Cr4ZrVC4 (C2/m)

Cr4ZrVC4 was derived from Cr4HfVC4 (C2/m; itself made from Ta2VC2 by substitution) by replacing Hf by Zr.

The geometry is from PBE (our DFT code, 420 eV cutoff) under symmetry constraints. Single-point runs followed with r2SCAN (our DFT code) and LDA (VASP). Values from the machine-learned potential PET-OMat-S follow a separate relaxation.

Computing times, on virtual CPUs of a shared Intel Xeon (Granite Rapids) server
Method | k-points | One run
PBE (our DFT code) | 10×6×10 | 1.8 min on 8 CPUs
LDA (VASP) | 10×6×10 | not given
r2SCAN (our DFT code) | 10×6×10 | 2.2 min on 6 CPUs
PET-OMat-S | n/a | under 1 s on 1 CPU
One run is the wall time to compute the 10-atom cell from scratch, at fixed geometry with those k-points, plus any analysis of its bands, orbitals and charges, which differs between methods.

The density of states is a broadened average over interpolated bands, and can be 20% or more from the value at the Fermi level itself. The formation energy's elemental references include diamond-cubic C. Bulk Cr4ZrVC4 was computed with parallel spins. At its relaxed geometry under PBE, the lower of two antiparallel starts ends within 15 meV per magnetic atom, so the true order is left open.

The crystal is monoclinic, C2/m (No. 12), with a = 13.860 Å, b = 2.960 Å, c = 5.150 Å, β = 95.1°. Its sites are C 4i (0.5974, 0, 0.177), 4i (0.1048, 0, 0.703); V 2a (0, 0, 0); Cr 4i (0.3267, 0, 0.126), 4i (0.1691, 0, 0.356); Zr 2d (0, 1/2, 1/2).

At 0 K, PET-OMat-S finds it unstable against strain.

Property | PBE | PET-OMat-S | r2SCAN | LDA
Formation energy (eV/atom) | −0.206 | −0.212 | n/a | n/a
Spin moment per atom (μB) | 0.08 | n/a | 0.50 | 0.00
Volume per atom (Å³) | 10.52 | 10.52 | n/a | n/a
Density of states at E_F (states/eV per atom) | 0.82 | n/a | 0.67 | 0.98

It has no band gap in PBE, and the states at the Fermi level are mainly Cr d. Local-orbital PBE in the program CP2K has no result, as it didn't converge within the allowed steps.